Tetragonal TiCoNiZn from first principles

The starting structure is a calculated one from the Alexandria database (agm005181353).

How was it computed?
Structure relaxed by r2SCAN in our DFT code. Also run on that structure: the hybrid HSE06 (our DFT code). Relaxed separately: PBEsol (our DFT code) and the machine-learned potential PET-OMat-S.

Computing times, on virtual CPUs of a shared Intel Xeon server
Method | k-points | One run
r2SCAN (our DFT code) | 12×12×12 | 2.5 min on 1 CPU
r2SCAN (VASP) | 12×12×12 | not given
PBEsol (our DFT code) | 12×12×12 | 81 s on 1 CPU
r2SCAN+rVV10 (our DFT code) | 12×12×12 | 96 s on 1 CPU
SCAN+rVV10 (VASP) | 12×12×12 | not given
HSE06 (our DFT code) | 11×11×11 | 2 min on 6 CPUs
PET-OMat-S | n/a | under 1 s on 1 CPU
One run is the wall time to compute the 4-atom cell from scratch, at fixed geometry with those k-points, plus any analysis of its bands, orbitals and charges, which differs between methods.

The properties listed below are for a state with no moment on Co or Ni. The Fermi velocity is from interpolated bands, which at times puts it 10 to 20% too low. HSE06 tends to make a metal's bands too wide and its moments too large, so a GGA is often nearer to measurement. The density of states is a broadened average over interpolated bands, and can be 20% or more from the value at the Fermi level itself.

Where are the atoms?
The crystal is tetragonal (I-4m2). Its primitive cell in extended XYZ format, in Å:
4
Lattice="-1.9404 1.9404 3.1998 1.9404 -1.9404 3.1998 1.9404 1.9404 -3.1998" pbc="T T T"
Ti 0 0 0
Co 1.94 0 1.6
Ni 0 1.94 1.6
Zn 0 0 3.2

What does the calculation predict?
Property | r2SCAN | HSE06 | PBEsol | PET-OMat-S
Formation energy (eV/atom) | −0.329 | n/a | −0.395 | −0.362
Volume per atom (Å³) | 12.05 | n/a | 11.90 | 12.40
Bulk modulus (GPa) | n/a | n/a | 191 | 167
Density of states at E_F (states/eV per atom) | 0.44 | 0.30 | 0.46 | n/a
Shear modulus (GPa) | n/a | n/a | 79 | 56
Debye temperature from elasticity (K) | n/a | n/a | 456 | 391
Highest phonon at Γ (cm⁻¹) | n/a | n/a | 289 | 274
Mean Fermi velocity (10⁵ m/s) | 4.1 | 5.8 | 3.9 | n/a

It has no band gap in r2SCAN. It has none in HSE06 either.

What is known of its stability?
At 0 K, PBEsol finds no imaginary vibration at the zone centre, though PET-OMat-S finds it unstable, with imaginary vibration in a supercell of 32 atoms (down to 28i cm⁻¹).